Relaxed structures: InGaSe2

Sheets with different numbers of (010) layers were taken from layered InGaSe2, stacked as in the bulk. Indices refer to the conventional cell of the ordered crystal (Pmm2). Each sheet stands free in vacuum, and its atoms and in-plane lattice relaxed.

InGaSe2 (Pmm2), relaxed in vdW-DF2 (VASP):
{"group": "Pmm2", "cell": {"a": 4.106, "b": 16.936, "c": 7.155}, "sites": [["Ga", "2g", 0, 0.4232, 0.3351], ["Ga", "2h", 0.5, 0.0769, 0.5097], ["In", "2g", 0, 0.0841, 0.999], ["In", "2h", 0.5, 0.416, 0.8268], ["Se", "2g", 0, 0.146, 0.3545], ["Se", "2g", 0, 0.3433, 0.6424], ["Se", "2h", 0.5, 0.1579, 0.8171], ["Se", "2h", 0.5, 0.3527, 0.182]]}

A sheet of InGaSe2 (Pmm2), 1 layer, relaxed in HSE06+D3 (VASP):
8
Lattice="6.7711 0 0 0 3.8886 0 0 0 18.3074" pbc="T T F"
Se 5.531 1.944 6.526
Se 2.411 0 6.771
In 6.75 0 7.783
Ga 3.478 1.944 7.904
Ga 3.478 1.944 10.404
In 6.75 0 10.525
Se 2.411 0 11.536
Se 5.531 1.944 11.782

A sheet of InGaSe2 (Pmm2), 1 layer, relaxed in rVV10 (our DFT code):
8
Lattice="6.9008 0 0 0 3.9637 0 0 0 18.3074" pbc="T T F"
Se 5.633 1.982 6.478
Se 2.461 0 6.719
In 6.884 0 7.763
Ga 3.541 1.982 7.889
Ga 3.541 1.982 10.418
In 6.884 0 10.545
Se 2.461 0 11.588
Se 5.633 1.982 11.83

A sheet of InGaSe2 (Pmm2), 1 layer, relaxed in r2SCAN+D3(BJ) (our DFT code):
8
Lattice="6.7649 0 0 0 3.8831 0 0 0 18.3074" pbc="T T F"
Se 5.522 1.942 6.519
Se 2.411 0 6.78
In 6.74 0 7.787
Ga 3.48 1.942 7.912
Ga 3.48 1.942 10.396
In 6.74 0 10.521
Se 2.411 0 11.528
Se 5.522 1.942 11.789

A sheet of InGaSe2 (Pmm2), 1 layer, relaxed in vdW-DF2 (VASP):
8
Lattice="7.1152 0 0 0 4.0872 0 0 0 18.3074" pbc="T T F"
Se 5.813 2.044 6.459
Se 2.534 0 6.683
In 7.105 0 7.73
Ga 3.641 2.044 7.857
Ga 3.641 2.044 10.451
In 7.105 0 10.578
Se 2.534 0 11.625
Se 5.813 2.044 11.848

A sheet of InGaSe2 (Pmm2), 2 layers, relaxed in HSE06+D3 (VASP):
16
Lattice="6.7744 0 0 0 3.8885 0 0 0 26.4548" pbc="T T F"
Se 5.539 1.944 6.395
Se 2.42 0 6.642
In 6.761 0 7.649
Ga 3.487 1.944 7.775
Ga 3.486 1.944 10.275
In 6.767 0 10.389
Se 2.418 0 11.405
Se 5.547 1.944 11.64
Se 4.339 0 14.854
Se 1.219 1.944 15.073
In 5.567 1.944 16.096
Ga 2.281 0 16.215
Ga 2.28 0 18.715
In 5.562 1.944 18.836
Se 1.218 1.944 19.852
Se 4.337 0 20.087

A sheet of InGaSe2 (Pmm2), 2 layers, relaxed in rVV10 (our DFT code):
16
Lattice="6.9169 0 0 0 3.9698 0 0 0 26.4548" pbc="T T F"
Se 5.64 1.985 6.455
Se 2.468 0 6.701
In 6.899 0 7.728
Ga 3.547 1.985 7.872
Ga 3.544 1.985 10.405
In 6.908 0 10.509
Se 2.457 0 11.571
Se 5.661 1.985 11.792
Se 4.439 0 14.714
Se 1.257 1.985 14.895
In 5.707 1.985 15.973
Ga 2.327 0 16.088
Ga 2.324 0 18.621
In 5.696 1.985 18.754
Se 1.256 1.985 19.801
Se 4.428 0 20.02

A sheet of InGaSe2 (Pmm2), 2 layers, relaxed in r2SCAN+D3(BJ) (our DFT code):
16
Lattice="6.7701 0 0 0 3.8835 0 0 0 26.4548" pbc="T T F"
Se 5.525 1.942 6.469
Se 2.417 0 6.731
In 6.747 0 7.731
Ga 3.484 1.942 7.865
Ga 3.482 1.942 10.35
In 6.756 0 10.463
Se 2.412 0 11.481
Se 5.538 1.942 11.726
Se 4.337 0 14.776
Se 1.228 1.942 14.991
In 5.571 1.942 16.02
Ga 2.285 0 16.142
Ga 2.284 0 18.627
In 5.563 1.942 18.751
Se 1.225 1.942 19.767
Se 4.334 0 20.008

A sheet of InGaSe2 (Pmm2), 2 layers, relaxed in vdW-DF2 (VASP):
16
Lattice="7.1305 0 0 0 4.0941 0 0 0 26.4548" pbc="T T F"
Se 5.829 2.047 6.293
Se 2.548 0 6.518
In 7.128 0 7.553
Ga 3.654 2.047 7.692
Ga 3.651 2.047 10.292
In 0.004 0 10.401
Se 2.539 0 11.464
Se 5.843 2.047 11.669
Se 4.574 0 14.831
Se 1.284 2.047 15.008
In 5.878 2.047 16.085
Ga 2.388 0 16.197
Ga 2.382 0 18.797
In 5.87 2.047 18.933
Se 1.284 2.047 19.978
Se 4.564 0 20.186
